Relaxed structures: HgBiAs

Films of HgBiAs with (11-20) faces were cut to different thicknesses. Each has the bulk's composition, and bare surfaces. The in-plane lattice was held at the bulk's, and all atoms relaxed.

HgBiAs (P3m1), relaxed in PBEsol:
{"group": "P3m1", "cell": {"a": 4.089, "c": 5.456}, "sites": [["As", "1a", 0, 0, 0.6807], ["Bi", "1c", "2/3", "1/3", 0.3874], ["Hg", "1b", "1/3", "2/3", 0.9955]]}

The (11-20) surface of HgBiAs (P3m1), 4.1 Å film, relaxed in r2SCAN:
6
Lattice="5.9191 0 0 0 7.1685 0 0 0 15.0444" pbc="T T F"
Bi 3.371 1.267 6.382
As 2.21 5.937 6.396
Hg 5.881 7.133 7.07
Hg 5.881 3.549 7.974
As 2.21 2.353 8.649
Bi 3.371 4.851 8.662

The (11-20) surface of HgBiAs (P3m1), 4.1 Å film, relaxed in PBEsol:
6
Lattice="5.4557 0 0 0 7.0819 0 0 0 15.0444" pbc="T T F"
Bi 3.052 1.35 6.343
As 2.111 5.811 6.281
Hg 5.402 7.003 6.945
Hg 5.402 3.462 8.1
Bi 3.052 4.891 8.701
As 2.111 2.27 8.764

The (11-20) surface of HgBiAs (P3m1), 6.1 Å film, relaxed in r2SCAN:
9
Lattice="5.9191 0 0 0 7.1685 0 0 0 17.0889" pbc="T T F"
Hg 5.769 3.81 6.236
As 1.931 6.105 6.545
Bi 3.726 0.966 6.902
As 2.027 2.363 8.544
Bi 3.328 4.81 8.544
Hg 0.259 6.907 8.544
Bi 3.726 0.966 10.187
As 1.931 6.105 10.544
Hg 5.769 3.81 10.852

The (11-20) surface of HgBiAs (P3m1), 6.1 Å film, relaxed in PBEsol:
9
Lattice="5.4557 0 0 0 7.0819 0 0 0 17.0889" pbc="T T F"
Hg 5.341 3.752 6.334
As 1.728 5.988 6.481
Bi 3.509 1.017 6.892
As 1.748 2.328 8.544
Bi 3.108 4.76 8.544
Hg 0.226 6.807 8.544
Bi 3.509 1.017 10.197
As 1.728 5.988 10.608
Hg 5.341 3.752 10.755

The (11-20) surface of HgBiAs (P3m1), 8.2 Å film, relaxed in r2SCAN:
12
Lattice="5.9191 0 0 0 7.1685 0 0 0 19.1334" pbc="T T F"
Hg 0.025 3.552 6.183
Bi 3.427 1.229 6.424
As 2.101 5.953 6.413
Hg 5.87 7.147 7.234
As 2.102 2.379 8.546
Bi 3.478 4.829 8.495
Bi 3.478 1.245 10.639
As 2.102 5.963 10.588
Hg 5.87 3.563 11.899
As 2.101 2.369 12.72
Bi 3.427 4.814 12.709
Hg 0.025 7.136 12.95

The (11-20) surface of HgBiAs (P3m1), 8.2 Å film, relaxed in PBEsol:
12
Lattice="5.4557 0 0 0 7.0819 0 0 0 19.1334" pbc="T T F"
Hg 0.042 3.534 6.336
As 1.95 5.764 6.419
Bi 3.124 1.308 6.465
Hg 5.445 0.001 7.484
As 1.797 2.372 8.619
Bi 3.317 4.726 8.553
As 1.797 5.913 10.515
Bi 3.317 1.185 10.581
Hg 5.445 3.542 11.65
As 1.95 2.224 12.715
Bi 3.124 4.849 12.668
Hg 0.042 7.075 12.797

The (11-20) surface of HgBiAs (P3m1), 10.2 Å film, relaxed in r2SCAN:
15
Lattice="5.9191 0 0 0 7.1685 0 0 0 21.1778" pbc="T T F"
Hg 0.103 3.426 6.285
Bi 3.345 1.23 6.387
As 2.015 5.963 6.38
Hg 5.776 7.127 7.136
Bi 3.431 4.869 8.491
As 2.208 2.345 8.644
Bi 3.762 1.188 10.589
Hg 5.883 3.773 10.589
As 2.069 6.049 10.589
As 2.208 2.345 12.534
Bi 3.431 4.869 12.687
Hg 5.776 7.127 14.041
Bi 3.345 1.23 14.791
As 2.015 5.963 14.798
Hg 0.103 3.426 14.893

The (11-20) surface of HgBiAs (P3m1), 10.2 Å film, relaxed in PBEsol:
15
Lattice="5.4557 0 0 0 7.0819 0 0 0 21.1778" pbc="T T F"
As 1.858 5.787 6.342
Bi 3.055 1.302 6.409
Hg 0.118 3.408 6.402
Hg 5.367 7.075 7.403
Bi 3.224 4.8 8.539
As 1.921 2.301 8.714
Bi 3.583 1.153 10.589
Hg 0.005 3.698 10.589
As 1.784 6 10.589
As 1.921 2.301 12.464
Bi 3.224 4.8 12.639
Hg 5.367 7.075 13.775
Bi 3.055 1.302 14.769
Hg 0.118 3.408 14.776
As 1.858 5.787 14.836
